Relaxed structures: Mg2Sc6O

In Mg2Sc6O, every Mg atom was replaced by Ca or Zn. Each began in the structure of Mg2Sc6O, and the atoms and the lattice relaxed within its symmetry.

Mg2Sc6O (Fm-3m), relaxed in PBEsol+U (VASP):
{"group": "Fm-3m", "cell": {"a": 9.007}, "sites": [["Mg", "8c", 0.25, 0.25, 0.25], ["O", "4a", 0, 0, 0], ["Sc", "24e", 0, 0, 0.2452]]}

Mg2Sc6O (Fm-3m), relaxed in MS0 (VASP):
{"group": "Fm-3m", "cell": {"a": 9.146}, "sites": [["Mg", "8c", 0.25, 0.25, 0.25], ["O", "4a", 0, 0, 0], ["Sc", "24e", 0, 0, 0.2451]]}

Mg2Sc6O (Fm-3m), relaxed in HSEsol (our DFT code):
{"group": "Fm-3m", "cell": {"a": 9.025}, "sites": [["Mg", "8c", 0.25, 0.25, 0.25], ["O", "4a", 0, 0, 0], ["Sc", "24e", 0, 0, 0.2436]]}

Ca2Sc6O (Fm-3m), relaxed in PBEsol (our DFT code):
{"group": "Fm-3m", "cell": {"a": 9.416}, "sites": [["Ca", "8c", 0.25, 0.25, 0.25], ["O", "4a", 0, 0, 0], ["Sc", "24e", 0, 0, 0.2378]]}

Ca2Sc6O (Fm-3m), relaxed in MS0 (VASP):
{"group": "Fm-3m", "cell": {"a": 9.633}, "sites": [["Ca", "8c", 0.25, 0.25, 0.25], ["O", "4a", 0, 0, 0], ["Sc", "24e", 0, 0, 0.2388]]}

Ca2Sc6O (Fm-3m), relaxed in HSE06 (our DFT code):
{"group": "Fm-3m", "cell": {"a": 9.66}, "sites": [["Ca", "8c", 0.25, 0.25, 0.25], ["O", "4a", 0, 0, 0], ["Sc", "24e", 0, 0, 0.2329]]}

Ca2Sc6O (Fm-3m), relaxed in HSEsol (our DFT code):
{"group": "Fm-3m", "cell": {"a": 9.547}, "sites": [["Ca", "8c", 0.25, 0.25, 0.25], ["O", "4a", 0, 0, 0], ["Sc", "24e", 0, 0, 0.2335]]}

Zn2Sc6O (Fm-3m), unstable to distortion according to a learned potential, relaxed in PBEsol (our DFT code):
{"group": "Fm-3m", "cell": {"a": 8.668}, "sites": [["O", "4a", 0, 0, 0], ["Sc", "24e", 0, 0, 0.2483], ["Zn", "8c", 0.25, 0.25, 0.25]]}

Zn2Sc6O (Fm-3m), unstable to distortion according to a learned potential, relaxed in PBEsol+U (VASP):
{"group": "Fm-3m", "cell": {"a": 8.688}, "sites": [["O", "4a", 0, 0, 0], ["Sc", "24e", 0, 0, 0.2484], ["Zn", "8c", 0.25, 0.25, 0.25]]}

Zn2Sc6O (Fm-3m), unstable to distortion according to a learned potential, relaxed in MS0 (VASP):
{"group": "Fm-3m", "cell": {"a": 8.798}, "sites": [["O", "4a", 0, 0, 0], ["Sc", "24e", 0, 0, 0.2489], ["Zn", "8c", 0.25, 0.25, 0.25]]}

Zn2Sc6O (Fm-3m), unstable to distortion according to a learned potential, relaxed in HSE06 (our DFT code):
{"group": "Fm-3m", "cell": {"a": 8.789}, "sites": [["O", "4a", 0, 0, 0], ["Sc", "24e", 0, 0, 0.2473], ["Zn", "8c", 0.25, 0.25, 0.25]]}

Zn2Sc6O (Fm-3m), unstable to distortion according to a learned potential, relaxed in HSEsol (our DFT code):
{"group": "Fm-3m", "cell": {"a": 8.697}, "sites": [["O", "4a", 0, 0, 0], ["Sc", "24e", 0, 0, 0.2473], ["Zn", "8c", 0.25, 0.25, 0.25]]}

Zn2Sc6O (Fm-3m), held on the lattice of Mg2Sc6O, relaxed in r2SCAN (our DFT code):
{"group": "Fm-3m", "cell": {"a": 9.097}, "sites": [["O", "4a", 0, 0, 0], ["Sc", "24e", 0, 0, 0.2457], ["Zn", "8c", 0.25, 0.25, 0.25]]}

Zn2Sc6O (Fm-3m), held on the lattice of Mg2Sc6O, relaxed in PBEsol (our DFT code):
{"group": "Fm-3m", "cell": {"a": 9.003}, "sites": [["O", "4a", 0, 0, 0], ["Sc", "24e", 0, 0, 0.2455], ["Zn", "8c", 0.25, 0.25, 0.25]]}

Zn2Sc6O (Fm-3m), held on the lattice of Mg2Sc6O, relaxed in MS0 (VASP):
{"group": "Fm-3m", "cell": {"a": 9.145}, "sites": [["O", "4a", 0, 0, 0], ["Sc", "24e", 0, 0, 0.2467], ["Zn", "8c", 0.25, 0.25, 0.25]]}

Zn2Sc6O (Fm-3m), held on the lattice of Mg2Sc6O, relaxed in HSE06 (our DFT code):
{"group": "Fm-3m", "cell": {"a": 9.104}, "sites": [["O", "4a", 0, 0, 0], ["Sc", "24e", 0, 0, 0.2449], ["Zn", "8c", 0.25, 0.25, 0.25]]}

Zn2Sc6O (Fm-3m), held on the lattice of Mg2Sc6O, relaxed in HSEsol (our DFT code):
{"group": "Fm-3m", "cell": {"a": 9.025}, "sites": [["O", "4a", 0, 0, 0], ["Sc", "24e", 0, 0, 0.2445], ["Zn", "8c", 0.25, 0.25, 0.25]]}
